Relaxed structures: InSbTe4

Films of InSbTe4 were cut with (010) or (100) faces. Each has the bulk's composition, and bare surfaces. Indices refer to the conventional cell of the ordered crystal (C2/m). The in-plane lattice was held at the bulk's, and all atoms relaxed.

InSbTe4 (C2/m), relaxed in LDA (SIESTA):
{"group": "C2/m", "cell": {"a": 13.336, "b": 4.327, "c": 7.512, "beta": 124.0}, "sites": [["In", "2a", 0, 0, 0], ["Sb", "2d", 0, 0.5, 0.5], ["Te", "4i", 0.1499, 0.5, 0.9874], ["Te", "4i", 0.1568, 0, 0.486]]}

The (010) surface of InSbTe4 (C2/m), 8.6 Å film, relaxed in PBEsol (VASP):
24
Lattice="11.1074 0.0007 0 -0.0873 7.5102 0 0 0 19.4833" pbc="T T F"
Te 7.042 1.509 5.911
Te 3.978 6.002 5.911
In 5.51 3.755 6.546
Te 1.759 1.199 6.735
Te 9.261 6.312 6.735
Sb -0.044 3.755 6.96
Sb 5.554 0 7.917
Te 3.739 2.416 8.423
Te 7.281 5.095 8.423
In 0 0 8.736
Te 9.476 2.566 8.959
Te 1.544 4.945 8.959
Te 7.142 1.191 10.524
Te 3.879 6.32 10.524
In 5.51 3.755 10.747
Te 1.771 1.34 11.06
Te 9.249 6.171 11.06
Sb -0.044 3.755 11.566
Sb 5.554 0 12.524
Te 3.751 2.557 12.749
Te 7.269 4.954 12.749
In 0 0 12.937
Te 9.576 2.247 13.572
Te 1.444 5.264 13.572

The (010) surface of InSbTe4 (C2/m), 8.6 Å film, relaxed in LDA (SIESTA):
24
Lattice="11.0601 0.0348 0 -0.0639 7.5114 0 0 0 19.4833" pbc="T T F"
Te 7.078 1.486 6.089
Te 3.918 6.06 6.089
In 5.498 3.773 6.607
Te 1.743 1.182 6.719
Te 9.253 6.364 6.719
Sb -0.032 3.756 6.857
Sb 5.53 0.017 8.158
Te 3.752 2.462 8.488
Te 7.244 5.084 8.488
In 0 0 8.707
Te 9.427 2.552 8.857
Te 1.569 4.994 8.857
Te 7.131 1.256 10.626
Te 3.865 6.291 10.626
In 5.498 3.773 10.776
Te 1.746 1.311 10.995
Te 9.25 6.235 10.995
Sb -0.032 3.756 11.325
Sb 5.53 0.017 12.626
Te 3.755 2.591 12.764
Te 7.241 4.955 12.764
In 0 0 12.876
Te 9.48 2.322 13.394
Te 1.516 5.224 13.394

The (100) surface of InSbTe4 (C2/m), 11.1 Å film, relaxed in PBEsol (VASP):
12
Lattice="7.5107 0 0 0 4.3227 0 0 0 22.056" pbc="T T F"
Te 2.828 0 6.622
Te 6.672 2.161 6.615
Sb 0.26 0 8.237
In 3.992 2.161 8.174
Te 5.157 0 9.957
Te 1.429 2.161 10.055
Te 2.131 0 12.001
Te 5.915 2.161 12.099
Sb 3.301 2.161 13.819
In 7.079 0 13.882
Te 4.4 0 15.441
Te 0.733 2.161 15.434
